Crystal record: TlAlPAs (R3m)

TlAlPAs was modelled from InAlPAs (R3m; itself made from InAs by substitution) by replacing In by Tl.

We optimised the atoms and lattice with plane-wave LDA in VASP, keeping the symmetry. We then ran r2SCAN (VASP) on the result. For comparison we relaxed it with the machine-learned potential PET-OMat-S and PBE (GPAW).

Computing times, on virtual CPUs of a shared server
Method | k-points | One run
LDA (VASP) | 10×10×10 | not given
PBE (GPAW) | 10×10×10 | 2.6 min on 2 CPUs
r2SCAN (VASP) | 10×10×10 | not given
PET-OMat-S | n/a | under 1 s on 1 CPU
One run is the wall time to compute the 4-atom cell from scratch, at fixed geometry with those k-points, plus any analysis of its bands, orbitals and charges, which differs between methods.

Spin-orbit coupling is left out of the properties listed below, though the crystal holds Tl. The formation energy's elemental references include orthorhombic P.

data_TlAlPAs
_symmetry_space_group_name_H-M 'R3m'
_symmetry_Int_Tables_number 160
_cell_length_a 4.088
_cell_length_b 4.088
_cell_length_c 20.2
_cell_angle_alpha 90
_cell_angle_beta 90
_cell_angle_gamma 120
loop_
_atom_site_label
_atom_site_fract_x
_atom_site_fract_y
_atom_site_fract_z
Al1 0 0 0.3719
P1 0 0 0.0067
As1 0 0 0.4923
Tl1 0 0 0.8791

Al has 1 As at 2.43 and 3 P at 2.45 Å; Tl has 3 As at 2.60 and 1 P at 2.58 Å.

Property | LDA | PET-OMat-S | r2SCAN | PBE
Band gap (eV) | 0.00 | n/a | 0.27 | 0.00
Formation energy (eV/atom) | −0.123 | −0.127 | n/a | −0.144
Volume per atom (Å³) | 24.36 | 25.77 | n/a | 25.74
Bulk modulus (GPa) | n/a | 56 | n/a | n/a
Highest TO phonon at Γ (cm⁻¹) | 376 | 356 | n/a | 355

It has no band gap in LDA.

At 0 K, LDA finds no imaginary vibration at the zone centre, though PET-OMat-S finds a vibration that is very soft or unstable.